Crystal record: Zn3TlCrO6 (R3m)

The starting structure is that of Zn3InGaO6 (R3m), with Ga replaced by Cr, and In replaced by Tl.

VASP relaxed the atoms and the lattice in PBE+U, with PBE PAW potentials (O, Cr_pv, Zn, Tl_d), a 520 eV cutoff, Gaussian smearing of 0.05 eV, U = 3.7 eV on Cr d and 8×8×8 k-points along the computed cell's own vectors. r2SCAN was run once at that geometry, with no U, from the same starting spins. Its potential for Cr has the 3p shell in the core. The spins are collinear and spin–orbit coupling is left out, so no moment has an orbital part. An atom's moment is the part within a sphere round it, so the atoms' moments needn't add up to the cell's. In a test, such moments on V to Ni lay typically 0.2 to 0.4 μB from measured ordered moments. In a test, a search of spin orders like the one below ended with antiparallel spins for three in four known antiferromagnets, and with parallel ones for seven in eight ferromagnets.

Computing times, on virtual CPUs of a shared server
Method | k-points | Work | Runs | Total CPU time
PBE+U (VASP) | 8×8×8 | 1 cell of 11 atoms, relaxed | 8 | 49 h
r2SCAN (VASP) | 8×8×8 | 1 cell of 11 atoms, fixed geometry | 1 | 51 min
A total includes any relaxation, mostly from another method's geometry, and further runs for band edges, spin states, other properties or references, whose cells and meshes can differ.

In a metal, r2SCAN tends to overstate moments. The PBE+U formation energy is against the pure elements, each relaxed by the same method but with no U on Cr. It includes the fitted corrections of Wang et al. (2021) that the Materials Project uses: −0.687 eV for each O and −1.999 eV for each Cr. In a test on known compounds, such values lay typically 0.05 eV per atom from measured enthalpies, and over 0.18 in one case of ten. It doesn't show whether the crystal is stable against other compounds.

The crystal is trigonal, R3m (No. 160, hexagonal axes), with a = 3.385 Å, c = 42.519 Å. These and the sites are of the conventional cell, and the computed one has 11 atoms.

Element | Site | Position | Spin moment in PBE+U (μB) | Spin moment in r2SCAN (μB)
O | 3a | 0, 0, 0.0875 | 0.00 | 0.00
O | 3a | 0, 0, 0.9099 | −0.02 | 0.00
O | 3a | 0, 0, 0.8151 | −0.02 | 0.00
O | 3a | 0, 0, 0.1957 | −0.14 | −0.07
O | 3a | 0, 0, 0.3039 | 0.00 | 0.00
O | 3a | 0, 0, 0.6937 | 0.00 | 0.00
Cr | 3a | 0, 0, 0.8627 | 3.04 | 2.93
Zn | 3a | 0, 0, 0.7404 | 0.00 | 0.00
Zn | 3a | 0, 0, 0.2575 | 0.01 | 0.01
Zn | 3a | 0, 0, 0.1346 | 0.01 | 0.01
Tl | 3a | 0, 0, 0.9989 | 0.00 | 0.00

Net spin moment of the 11-atom cell: PBE+U gives 3.00 μB, r2SCAN gives 3.01 μB
Formation energy: PBE+U gives −1.662 eV/atom
Volume: PBE+U gives 12.78 Å³ per atom

In PBE+U the state given has parallel spins, and no gap or one of under 0.1 eV. Its spins started with sizes of 4 μB on Cr. The crystal was first relaxed from a start with parallel spins, and two other patterns of signs were then tried at that geometry. The first state is the one given. The nearest other had antiparallel spins that cancel, and lay within 1 meV per atom of Cr of it, above or below. So small a difference leaves the true order open. The relaxation kept the symmetry of the atoms and their starting spins. Any distortions of under 0.02 Å were then averaged out.